Relaxed structures: Ge7Si

One point defect at a time was put into Ge7Si: Ge vacancy (site 1 of 4); Ge vacancy (site 3 of 4); Si interstitial. The perfect cell has 32 atoms. Its lattice was held, and the atoms relaxed.

A neutral Ge vacancy (site 1 of 4) in Ge7Si (P-4m2), 32-atom cell, relaxed in r2SCAN (VASP):
{"group": "Imm2", "cell": {"a": 7.986, "b": 7.986, "c": 22.494}, "sites": [["Ge", "2a", 0, 0, 0.0634], ["Ge", "2a", 0, 0, 0.313], ["Ge", "2a", 0, 0, 0.5634], ["Ge", "2a", 0, 0, 0.8109], ["Ge", "2b", 0, 0.5, 0.0603], ["Ge", "2b", 0, 0.5, 0.5656], ["Ge", "2b", 0, 0.5, 0.8109], ["Ge", "4c", 0.2242, 0.5, 0.3632], ["Ge", "4c", 0.2458, 0, 0.1286], ["Ge", "4c", 0.2474, 0.5, 0.1261], ["Ge", "4c", 0.2496, 0.5, 0.8756], ["Ge", "4d", 0, 0.2449, 0.9975], ["Ge", "4d", 0, 0.2515, 0.5003], ["Ge", "8e", 0.2445, 0.2535, 0.1923], ["Ge", "8e", 0.2461, 0.2595, 0.4342], ["Si", "4d", 0, 0.2486, 0.7501], ["Si", "4d", 0, 0.2572, 0.2567]]}

A neutral Ge vacancy (site 1 of 4) in Ge7Si (P-4m2), 32-atom cell, relaxed in PBEsol (GPAW):
{"group": "Imm2", "cell": {"a": 8.008, "b": 8.008, "c": 22.519}, "sites": [["Ge", "2a", 0, 0, 0.0636], ["Ge", "2a", 0, 0, 0.3111], ["Ge", "2a", 0, 0, 0.5634], ["Ge", "2a", 0, 0, 0.8126], ["Ge", "2b", 0, 0.5, 0.0582], ["Ge", "2b", 0, 0.5, 0.5676], ["Ge", "2b", 0, 0.5, 0.8107], ["Ge", "4c", 0.2093, 0.5, 0.3584], ["Ge", "4c", 0.2434, 0, 0.1305], ["Ge", "4c", 0.2458, 0.5, 0.1258], ["Ge", "4c", 0.2485, 0, 0.3756], ["Ge", "4d", 0, 0.242, 0.9959], ["Ge", "4d", 0, 0.2531, 0.5006], ["Ge", "8e", 0.2409, 0.2557, 0.1935], ["Ge", "8e", 0.2438, 0.2632, 0.4328], ["Si", "4d", 0, 0.2466, 0.7502], ["Si", "4d", 0, 0.2727, 0.2617]]}

A neutral Ge vacancy (site 3 of 4) in Ge7Si (P-4m2), 32-atom cell, relaxed in r2SCAN (VASP):
{"group": "Imm2", "cell": {"a": 7.986, "b": 7.986, "c": 22.494}, "sites": [["Ge", "2a", 0, 0, 0.1869], ["Ge", "2a", 0, 0, 0.4371], ["Ge", "2a", 0, 0, 0.9422], ["Ge", "2b", 0, 0.5, 0.1857], ["Ge", "2b", 0, 0.5, 0.4397], ["Ge", "2b", 0, 0.5, 0.6879], ["Ge", "2b", 0, 0.5, 0.9397], ["Ge", "4c", 0.2313, 0, 0.7411], ["Ge", "4c", 0.2493, 0.5, 0.7509], ["Ge", "4d", 0, 0.231, 0.6325], ["Ge", "4d", 0, 0.2482, 0.8764], ["Ge", "4d", 0, 0.2505, 0.1229], ["Ge", "4d", 0, 0.2546, 0.3739], ["Ge", "8e", 0.243, 0.2465, 0.5628], ["Ge", "8e", 0.2464, 0.2425, 0.8107], ["Si", "4c", 0.2455, 0.5, 0.5024], ["Si", "4c", 0.248, 0, 0.4998]]}

A neutral Ge vacancy (site 3 of 4) in Ge7Si (P-4m2), 32-atom cell, relaxed in PBEsol (GPAW):
{"group": "Imm2", "cell": {"a": 8.008, "b": 8.008, "c": 22.519}, "sites": [["Ge", "2a", 0, 0, 0.1867], ["Ge", "2a", 0, 0, 0.4354], ["Ge", "2a", 0, 0, 0.9439], ["Ge", "2b", 0, 0.5, 0.1884], ["Ge", "2b", 0, 0.5, 0.4397], ["Ge", "2b", 0, 0.5, 0.6846], ["Ge", "2b", 0, 0.5, 0.9396], ["Ge", "4c", 0.2157, 0, 0.7362], ["Ge", "4c", 0.2462, 0.5, 0.7509], ["Ge", "4d", 0, 0.2147, 0.6376], ["Ge", "4d", 0, 0.2469, 0.8767], ["Ge", "4d", 0, 0.2532, 0.1231], ["Ge", "4d", 0, 0.2565, 0.3723], ["Ge", "8e", 0.2391, 0.2447, 0.5641], ["Ge", "8e", 0.2444, 0.2388, 0.8093], ["Si", "4c", 0.2437, 0.5, 0.5041], ["Si", "4c", 0.2468, 0, 0.4997]]}

A neutral Si interstitial in Ge7Si (P-4m2), 32-atom cell, relaxed in r2SCAN (VASP):
33
Lattice="0 0 -7.9861 -7.9861 0 0 3.9931 11.2469 -3.9931" pbc="T T T"
Ge -1.999 8.392 -9.958
Ge 1.999 8.392 -9.958
Ge -3.993 9.798 -9.952
Ge 0 9.781 -9.976
Ge -5.986 1.411 -7.986
Ge -2 1.411 -7.986
Si 0 3.037 -7.986
Si -3.993 5.603 -7.986
Si 0 5.572 -7.986
Ge -1.995 6.935 -7.986
Ge 1.995 6.935 -7.986
Ge -3.993 11.24 -7.986
Ge 0 11.181 -7.986
Ge -3.993 4.294 -5.974
Ge -1.999 8.392 -6.014
Ge 1.999 8.392 -6.014
Ge -3.993 9.798 -6.02
Ge 0 9.781 -5.996
Ge -5.953 2.844 -5.936
Ge -2.034 2.844 -5.936
Ge 0 4.333 -5.846
Ge -5.969 1.371 -3.993
Ge -2.017 1.371 -3.993
Si -3.993 5.644 -3.993
Si 0 5.789 -3.993
Ge -2.041 7.033 -3.993
Ge 2.041 7.033 -3.993
Ge -3.993 11.18 -3.993
Ge 0 11.185 -3.993
Ge 0 4.333 -2.14
Ge -5.953 2.844 -2.05
Ge -2.034 2.844 -2.05
Ge -3.993 4.294 -2.012

A neutral Si interstitial in Ge7Si (P-4m2), 32-atom cell, relaxed in PBEsol (GPAW):
33
Lattice="0 0 -8.0078 -8.0078 0 0 4.0039 11.2596 -4.0039" pbc="T T T"
Ge -2.008 8.401 -9.978
Ge 2.008 8.401 -9.978
Ge -4.004 9.814 -9.974
Ge 0 9.784 -9.99
Ge -5.985 1.391 -8.008
Ge -2.023 1.391 -8.008
Si 0 2.999 -8.008
Si -4.004 5.614 -8.008
Si 0 5.569 -8.008
Ge -1.997 6.939 -8.008
Ge 1.997 6.939 -8.008
Ge 0 11.211 -8.008
Ge -5.98 2.85 -5.965
Ge -2.028 2.85 -5.965
Ge -4.004 4.294 -5.998
Ge -2.008 8.401 -6.038
Ge 2.008 8.401 -6.038
Ge -4.004 9.814 -6.042
Ge 0 9.784 -6.025
Ge 0 4.354 -5.853
Ge 0 0.003 -4.004
Ge -5.99 1.384 -4.004
Ge -2.018 1.384 -4.004
Si -4.004 5.636 -4.004
Si 0 5.834 -4.004
Ge -2.062 7.053 -4.004
Ge 2.062 7.053 -4.004
Ge -4.004 11.192 -4.004
Ge 0 11.168 -4.004
Ge 0 4.354 -2.155
Ge -5.98 2.85 -2.043
Ge -2.028 2.85 -2.043
Ge -4.004 4.294 -2.009

A neutral Si interstitial in Ge7Si (P-4m2), 32-atom cell, relaxed in AM05 (VASP):
33
Lattice="0 0 -8.0282 -8.0282 0 0 4.0141 11.2935 -4.0141" pbc="T T T"
Ge -2.012 8.424 -10.005
Ge 2.012 8.424 -10.005
Ge -4.014 9.84 -10.001
Ge 0 9.816 -10.018
Ge -6.006 1.4 -8.028
Ge -2.022 1.4 -8.028
Si 0 3.011 -8.028
Si -4.014 5.633 -8.028
Si 0 5.581 -8.028
Ge -2.001 6.957 -8.028
Ge 2.001 6.957 -8.028
Ge 0 11.246 -8.028
Ge -4.014 11.291 -8.028
Ge -2.012 8.424 -6.052
Ge 2.012 8.424 -6.052
Ge -4.014 9.84 -6.056
Ge -5.997 2.862 -5.981
Ge -2.031 2.862 -5.981
Ge -4.014 4.311 -6.014
Ge 0 9.816 -6.038
Ge 0 4.369 -5.874
Ge -6.008 1.389 -4.014
Ge -2.02 1.389 -4.014
Si -4.014 5.655 -4.014
Si 0 5.841 -4.014
Ge -2.063 7.066 -4.014
Ge 2.063 7.066 -4.014
Ge -4.014 11.228 -4.014
Ge 0 11.208 -4.014
Ge 0 4.369 -2.154
Ge -5.997 2.862 -2.047
Ge -2.031 2.862 -2.047
Ge -4.014 4.311 -2.014
